Relaxed structures: BaCd4La

In BaCd4La, every Ba atom was replaced by K, Ca or Sr. Each began in the structure of BaCd4La, and the atoms and the lattice relaxed within its symmetry.

CaCd4La (F-43m), held on the lattice of BaCd4La, relaxed in PBEsol (VASP):
{"group": "F-43m", "cell": {"a": 8.62}, "sites": [["Ca", "4a", 0, 0, 0], ["Cd", "16e", 0.1245, 0.1245, 0.3755], ["La", "4d", 0.25, 0.25, 0.75]]}
